Relaxed structures: TiSiO4

In TiSiO4 at 8 GPa, every Ti atom was replaced by C, Zr, Sn or Hf. Each began in the structure of TiSiO4, and the atoms and the lattice relaxed at 8 GPa within its symmetry.

CSiO4 (R-3m), at 8 GPa, relaxed in PBE (VASP):
{"group": "R-3m", "cell": {"a": 4.797, "c": 24.023}, "sites": [["C", "6c", 0, 0, 0.3156], ["O", "6c", 0, 0, 0.2605], ["O", "9d", 0, 0.5, 0.5], ["O", "9e", 0, 0.5, 0], ["Si", "6c", 0, 0, 0.1948]]}

ZrSiO4 (R-3m), at 8 GPa, relaxed in PBE (VASP):
{"group": "R-3m", "cell": {"a": 5.354, "c": 30.738}, "sites": [["O", "6c", 0, 0, 0.2346], ["O", "9d", 0, 0.5, 0.5], ["O", "9e", 0, 0.5, 0], ["Si", "6c", 0, 0, 0.1826], ["Zr", "6c", 0, 0, 0.2985]]}

SnSiO4 (R-3m), at 8 GPa, relaxed in PBE (VASP):
{"group": "R-3m", "cell": {"a": 5.404, "c": 29.549}, "sites": [["O", "6c", 0, 0, 0.2361], ["O", "9d", 0, 0.5, 0.5], ["O", "9e", 0, 0.5, 0], ["Si", "6c", 0, 0, 0.1823], ["Sn", "6c", 0, 0, 0.2996]]}

HfSiO4 (R-3m), at 8 GPa, relaxed in PBE (VASP):
{"group": "R-3m", "cell": {"a": 5.366, "c": 30.386}, "sites": [["Hf", "6c", 0, 0, 0.2992], ["O", "6c", 0, 0, 0.2352], ["O", "9d", 0, 0.5, 0.5], ["O", "9e", 0, 0.5, 0], ["Si", "6c", 0, 0, 0.1826]]}
